Relaxed structures: BiSbTe3

In BiSbTe3, every Te atom was replaced by S or Se. Each began in the structure of BiSbTe3, and the atoms and the lattice relaxed within its symmetry.

BiSbS3 (C2), relaxed in PBE (GPAW):
{"group": "C2", "cell": {"a": 10.378, "b": 8.229, "c": 6.973, "beta": 104.29}, "sites": [["Bi", "4c", 0.1813, 0.3718, 0.4615], ["S", "2a", 0, 0.3939, 0], ["S", "2b", 0, 0.5857, 0.5], ["S", "4c", 0.1719, 0.9689, 0.1969], ["S", "4c", 0.1737, 0.058, 0.7126], ["Sb", "4c", 0.1688, 0.6114, 0.9567]]}
